Relaxed structures: GaAl2PAs2

In GaAl2PAs2, one P atom in 4 (next to 3 Al and 1 Ga) was replaced by Ge or Se. All runs used one cell of 24 atoms, in which the atoms and the lattice relaxed.

Ge substituting for P (next to 3 Al and 1 Ga) in GaAl2PAs2 (Pm), 1 in 4, relaxed in PBE (VASP):
24
Lattice="6.9069 4.0332 -0.0059 -6.9069 4.0332 0.0059 -0.0082 4.0332 9.9007" pbc="T T T"
Ga 3.4 6.05 0.004
Ge -3.422 6.05 2.426
P 3.441 6.05 2.433
As 0.008 4.037 2.463
As 0.008 8.063 2.463
Al -2.367 3.972 3.278
Al 4.54 4.095 3.272
Al -5.754 6.05 3.344
Al 1.205 6.05 3.299
As -2.307 4.015 5.759
As -5.755 6.05 5.801
As 1.168 6.05 5.789
As -2.307 8.085 5.759
Al -1.168 6.05 6.582
Al -1.163 10.083 6.636
Ga -4.609 8.061 6.69
Ga 2.298 8.072 6.684
As -1.159 6.05 9.064
P -4.606 8.06 9.079
P 2.301 8.073 9.073
As -1.15 10.083 9.08
Ga 3.382 6.05 9.896
Al -6.864 8.069 9.879
Al 0.043 8.064 9.873

Se substituting for P (next to 3 Al and 1 Ga) in GaAl2PAs2 (Pm), 1 in 4, relaxed in PBE (VASP):
24
Lattice="6.9744 4.0419 -0.0111 -6.9744 4.0419 0.0111 -0.0157 4.0419 9.835" pbc="T T T"
As 0.008 4.057 2.446
P 3.456 6.063 2.421
As 0.008 8.068 2.446
Se -3.499 6.063 2.468
Al 1.085 2.021 3.325
Al -2.331 3.919 3.281
Al 4.644 4.165 3.27
Al 1.216 6.063 3.288
As -2.346 4.039 5.739
As -2.346 8.087 5.739
As -5.809 6.063 5.786
As 1.17 6.063 5.767
Al -1.169 6.063 6.534
Al 5.802 6.063 6.534
Ga 2.312 8.082 6.644
Ga -4.663 8.085 6.655
As -1.176 6.063 9.009
P 2.295 8.107 9.049
As -1.137 10.105 9.019
P -4.679 8.061 9.061
Ga 3.42 6.063 9.631
Al -6.936 8.097 9.808
Al 0.039 8.071 9.797
Ga 3.425 10.105 9.819
